Relaxed structures: Be2Zn2STe3

In Be2Zn2STe3, every Zn atom was replaced by Mg or Cd. Each began in the structure of Be2Zn2STe3, and the atoms and the lattice relaxed within its symmetry.

Be2Zn2STe3 (P-4m2), relaxed in PBEsol+D3 (GPAW):
{"group": "P-4m2", "cell": {"a": 3.967, "c": 11.249}, "sites": [["Be", "2g", 0, 0.5, 0.5914], ["S", "1c", 0.5, 0.5, 0.5], ["Te", "1b", 0.5, 0.5, 0], ["Te", "2e", 0, 0, 0.2866], ["Zn", "2g", 0, 0.5, 0.143]]}

Be2Zn2STe3 (P-4m2), relaxed in MS0 (VASP):
{"group": "P-4m2", "cell": {"a": 4.004, "c": 11.452}, "sites": [["Be", "2g", 0, 0.5, 0.5939], ["S", "1c", 0.5, 0.5, 0.5], ["Te", "1b", 0.5, 0.5, 0], ["Te", "2e", 0, 0, 0.2845], ["Zn", "2g", 0, 0.5, 0.1415]]}

Be2Zn2STe3 (P-4m2), relaxed in SCAN (VASP):
{"group": "P-4m2", "cell": {"a": 4.02, "c": 11.383}, "sites": [["Be", "2g", 0, 0.5, 0.5927], ["S", "1c", 0.5, 0.5, 0.5], ["Te", "1b", 0.5, 0.5, 0], ["Te", "2e", 0, 0, 0.2857], ["Zn", "2g", 0, 0.5, 0.1434]]}

Be2Mg2STe3 (P-4m2), relaxed in PBEsol (VASP):
{"group": "P-4m2", "cell": {"a": 4.049, "c": 12.108}, "sites": [["Be", "2g", 0, 0.5, 0.5847], ["Mg", "2g", 0, 0.5, 0.1506], ["S", "1c", 0.5, 0.5, 0.5], ["Te", "1b", 0.5, 0.5, 0], ["Te", "2e", 0, 0, 0.3024]]}

Be2Mg2STe3 (P-4m2), relaxed in PBEsol+D3 (GPAW):
{"group": "P-4m2", "cell": {"a": 4.02, "c": 12.001}, "sites": [["Be", "2g", 0, 0.5, 0.5848], ["Mg", "2g", 0, 0.5, 0.1503], ["S", "1c", 0.5, 0.5, 0.5], ["Te", "1b", 0.5, 0.5, 0], ["Te", "2e", 0, 0, 0.3018]]}

Be2Mg2STe3 (P-4m2), relaxed in MS0 (VASP):
{"group": "P-4m2", "cell": {"a": 4.076, "c": 12.17}, "sites": [["Be", "2g", 0, 0.5, 0.5872], ["Mg", "2g", 0, 0.5, 0.1495], ["S", "1c", 0.5, 0.5, 0.5], ["Te", "1b", 0.5, 0.5, 0], ["Te", "2e", 0, 0, 0.3002]]}

Be2Mg2STe3 (P-4m2), relaxed in SCAN (VASP):
{"group": "P-4m2", "cell": {"a": 4.074, "c": 12.115}, "sites": [["Be", "2g", 0, 0.5, 0.5865], ["Mg", "2g", 0, 0.5, 0.1495], ["S", "1c", 0.5, 0.5, 0.5], ["Te", "1b", 0.5, 0.5, 0], ["Te", "2e", 0, 0, 0.3]]}

Be2Cd2STe3 (P-4m2), relaxed in PBEsol (VASP):
{"group": "P-4m2", "cell": {"a": 4.096, "c": 12.073}, "sites": [["Be", "2g", 0, 0.5, 0.5835], ["Cd", "2g", 0, 0.5, 0.1526], ["S", "1c", 0.5, 0.5, 0.5], ["Te", "1b", 0.5, 0.5, 0], ["Te", "2e", 0, 0, 0.3061]]}

Be2Cd2STe3 (P-4m2), relaxed in PBEsol+D3 (GPAW):
{"group": "P-4m2", "cell": {"a": 4.062, "c": 11.928}, "sites": [["Be", "2g", 0, 0.5, 0.584], ["Cd", "2g", 0, 0.5, 0.152], ["S", "1c", 0.5, 0.5, 0.5], ["Te", "1b", 0.5, 0.5, 0], ["Te", "2e", 0, 0, 0.3049]]}

Be2Cd2STe3 (P-4m2), relaxed in MS0 (VASP):
{"group": "P-4m2", "cell": {"a": 4.101, "c": 12.22}, "sites": [["Be", "2g", 0, 0.5, 0.5863], ["Cd", "2g", 0, 0.5, 0.1513], ["S", "1c", 0.5, 0.5, 0.5], ["Te", "1b", 0.5, 0.5, 0], ["Te", "2e", 0, 0, 0.3035]]}

Be2Cd2STe3 (P-4m2), relaxed in SCAN (VASP):
{"group": "P-4m2", "cell": {"a": 4.113, "c": 12.19}, "sites": [["Be", "2g", 0, 0.5, 0.5853], ["Cd", "2g", 0, 0.5, 0.1518], ["S", "1c", 0.5, 0.5, 0.5], ["Te", "1b", 0.5, 0.5, 0], ["Te", "2e", 0, 0, 0.3045]]}

Be2Cd2STe3 (P-4m2), held on the lattice of Be2Zn2STe3, relaxed in r2SCAN (our DFT code):
{"group": "P-4m2", "cell": {"a": 4.028, "c": 11.451}, "sites": [["Be", "2g", 0, 0.5, 0.5811], ["Cd", "2g", 0, 0.5, 0.1541], ["S", "1c", 0.5, 0.5, 0.5], ["Te", "1b", 0.5, 0.5, 0], ["Te", "2e", 0, 0, 0.309]]}

Be2Cd2STe3 (P-4m2), held on the lattice of Be2Zn2STe3, relaxed in PBEsol (VASP):
{"group": "P-4m2", "cell": {"a": 4.0, "c": 11.343}, "sites": [["Be", "2g", 0, 0.5, 0.579], ["Cd", "2g", 0, 0.5, 0.1548], ["S", "1c", 0.5, 0.5, 0.5], ["Te", "1b", 0.5, 0.5, 0], ["Te", "2e", 0, 0, 0.3105]]}

Be2Cd2STe3 (P-4m2), held on the lattice of Be2Zn2STe3, relaxed in PBEsol+D3 (GPAW):
{"group": "P-4m2", "cell": {"a": 3.967, "c": 11.249}, "sites": [["Be", "2g", 0, 0.5, 0.5803], ["Cd", "2g", 0, 0.5, 0.1539], ["S", "1c", 0.5, 0.5, 0.5], ["Te", "1b", 0.5, 0.5, 0], ["Te", "2e", 0, 0, 0.3087]]}

Be2Cd2STe3 (P-4m2), held on the lattice of Be2Zn2STe3, relaxed in MS0 (VASP):
{"group": "P-4m2", "cell": {"a": 4.004, "c": 11.455}, "sites": [["Be", "2g", 0, 0.5, 0.5825], ["Cd", "2g", 0, 0.5, 0.1531], ["S", "1c", 0.5, 0.5, 0.5], ["Te", "1b", 0.5, 0.5, 0], ["Te", "2e", 0, 0, 0.307]]}

Be2Cd2STe3 (P-4m2), held on the lattice of Be2Zn2STe3, relaxed in SCAN (VASP):
{"group": "P-4m2", "cell": {"a": 4.02, "c": 11.38}, "sites": [["Be", "2g", 0, 0.5, 0.5811], ["Cd", "2g", 0, 0.5, 0.1541], ["S", "1c", 0.5, 0.5, 0.5], ["Te", "1b", 0.5, 0.5, 0], ["Te", "2e", 0, 0, 0.3086]]}
